Ru7Ni (P4/mmm)

The starting structure is that of Fe3Co (P4/mmm), with Co replaced by equal parts of Ru and Ni and Fe replaced by Ru in one ordered arrangement.

We optimised the atoms and lattice with plane-wave LDA in VASP, keeping the symmetry. For comparison we relaxed it with the machine-learned potential PET-OMat-S.

Computing times, on virtual CPUs of a shared server
Method | k-points | One run
LDA (VASP) | 9×9×7 | 1.8 min on 2 CPUs
PET-OMat-S | n/a | under 1 s on 1 CPU
One run is the wall time to compute the 8-atom cell from scratch, at fixed geometry with those k-points, plus any analysis of its bands, orbitals and charges, which differs between methods.

A machine-learned potential finds that this structure, once disturbed, distorts and gains at least 417 meV per atom. The density of states is a broadened average over interpolated bands, and can be 20% or more from the value at the Fermi level itself. The properties listed below are for a state with no moment on Ni.

The crystal is tetragonal (P4/mmm). Its primitive cell in fractional coordinates:
a, b, c = 4.388, 4.388, 5.461 Å; α, β, γ = 90°, 90°, 90°
Ni 0 0 0.5
Ru 0.5 0.5 0
Ru 0.5 0 0.2671
Ru 0 0.5 0.2671
Ru 0 0 0
Ru 0.5 0.5 0.5
Ru 0.5 0 0.7329
Ru 0 0.5 0.7329

Method | Formation energy (eV/atom) | Volume per atom (Å³) | Density of states at E_F (states/eV per atom)
LDA | 0.515 | 13.15 | 1.91
PET-OMat-S | 0.469 | 13.85 | n/a

It has no band gap in LDA, and the states at the Fermi level are mainly Ru d.

At 0 K, PET-OMat-S finds it unstable against strain. In LDA it is unstable against its elements.